Cubic LaNiSb from first principles

LaNiSb was modelled from LuNiSb (F-43m) by replacing Lu by La.

Method
PBEsol: plane-wave DFT (VASP), gave the structure
HSE06: hybrid DFT (VASP), at the PBEsol geometry
PET-OMat-S: machine-learned potential, relaxed for itself

Computing times, on virtual CPUs of a shared Intel Xeon server
Method | k-points | One run
PBEsol (VASP) | 8×8×8 | 48 s on 1 CPU
HSE06 (VASP) | 4×4×4 | 6.1 min on 6 CPUs
PET-OMat-S | n/a | under 1 s on 1 CPU
One run is the wall time to compute the 3-atom cell from scratch, at fixed geometry with those k-points, plus any analysis of its bands, orbitals and charges, which differs between methods.

The properties listed below are for a state with no moment on Ni. Spin-orbit coupling is left out of the properties listed below, though the crystal holds Sb.

Structure
data_LaNiSb
_symmetry_space_group_name_H-M 'F-43m'
_symmetry_Int_Tables_number 216
_cell_length_a 6.524
_cell_length_b 6.524
_cell_length_c 6.524
_cell_angle_alpha 90
_cell_angle_beta 90
_cell_angle_gamma 90
loop_
_atom_site_label
_atom_site_fract_x
_atom_site_fract_y
_atom_site_fract_z
Ni1 0.25 0.25 0.25
Sb1 0 0 0
La1 0 0 0.5

Properties
Band gap (eV): PBEsol gives 0.46, HSE06 gives 0.74
Formation energy (eV/atom): PBEsol gives −0.875, PET-OMat-S gives −0.855
Volume per atom (Å³): PBEsol gives 23.14, PET-OMat-S gives 24.16
Bulk modulus (GPa): PBEsol gives 89, PET-OMat-S gives 82
Harmonic-mean electron mass (m_e): PBEsol gives 0.532
Harmonic-mean hole mass (m_e): PBEsol gives 0.26
Shear modulus (GPa): PBEsol gives 41, PET-OMat-S gives 39

In PBEsol the gap is indirect; the valence edge is mainly La d and Ni p; the conduction edge is mainly Ni d. PBEsol in the program GPAW has no result, as it didn't converge within the allowed steps. LDA in the program GPAW has no result, as it didn't converge within the allowed steps.

Stability
At 0 K, PBEsol finds no imaginary vibration at the zone centre.